Relaxed structures: AlTaO4

The outermost plane of O on both faces of a (001) film of AlTaO4 was replaced by Se or Te. The film has 24 atoms in its cell. They relaxed, at the in-plane lattice that an earlier step gave it.

A (001) film of AlTaO4, about 10 Å thick, relaxed in PBEsol (GPAW):
24
Lattice="5.4661 0 0 0 4.5367 0 0 0 22.0646" pbc="T T F"
O 2.336 1.01 6.541
O 4.999 1.156 6.627
Ta 0.94 0.154 7.366
Al 3.598 2.003 7.448
O 2.119 3.128 8.086
O 4.799 3.4 8.085
O 0.724 0.946 9.053
O 3.392 1.119 9.052
Al 1.93 2.198 9.76
Ta 4.493 4.287 9.802
O 0.658 3.327 10.594
O 3.339 3.099 10.676
O 2.127 1.08 11.389
O 4.808 0.852 11.47
Al 3.536 1.98 12.304
Ta 0.973 4.428 12.263
O 2.074 3.059 13.013
O 4.742 3.233 13.011
O 0.667 0.779 13.979
O 3.347 1.051 13.978
Al 1.868 2.176 14.616
Ta 4.526 4.024 14.698
O 0.467 3.023 15.437
O 3.13 3.168 15.524

A (001) film of AlTaO4, about 10 Å thick, with Se for the outermost O, relaxed in PBEsol (GPAW):
24
Lattice="5.4661 0 0 0 4.5367 0 0 0 21.9834" pbc="T T F"
Se 2.673 4.231 5.639
Se 5.433 1.854 5.932
Ta 0.79 4.209 7.233
Al 3.425 2.363 7.313
O 4.624 3.481 8.15
O 1.964 3.073 8.254
O 3.305 1.171 8.84
O 0.628 0.797 8.918
Al 1.816 2.036 9.776
Ta 4.397 4.512 9.826
O 0.554 3.24 10.561
O 3.284 3.154 10.661
O 2.182 1.025 11.322
O 4.912 0.939 11.423
Al 3.65 2.142 12.207
Ta 1.069 4.204 12.158
O 2.161 3.008 13.143
O 4.838 3.382 13.065
O 3.502 1.106 13.729
O 0.842 0.697 13.834
Al 2.041 1.816 14.67
Ta 4.676 4.506 14.751
Se 0.033 2.324 16.051
Se 2.793 4.484 16.344

A (001) film of AlTaO4, about 10 Å thick, with Te for the outermost O, relaxed in PBEsol (GPAW):
24
Lattice="5.4661 0 0 0 4.5367 0 0 0 21.9834" pbc="T T F"
Te 0.887 2.136 5.416
Te 3.647 0.384 5.739
Ta 0.875 4.324 7.116
Al 3.478 2.287 7.51
O 4.826 3.308 8.149
O 2.061 3.143 8.234
O 0.632 0.854 8.824
O 3.31 1.113 8.949
Al 1.828 2.074 9.768
Ta 4.486 4.394 9.77
O 3.362 3.114 10.634
O 0.624 3.286 10.583
O 2.104 1.065 11.349
O 4.843 0.893 11.401
Al 3.638 2.105 12.216
Ta 0.98 4.321 12.213
O 2.156 3.066 13.035
O 4.834 3.325 13.159
O 3.405 1.036 13.749
O 0.64 0.871 13.834
Al 1.988 1.892 14.474
Ta 4.591 4.392 14.868
Te 1.819 3.795 16.245
Te 4.579 2.043 16.568
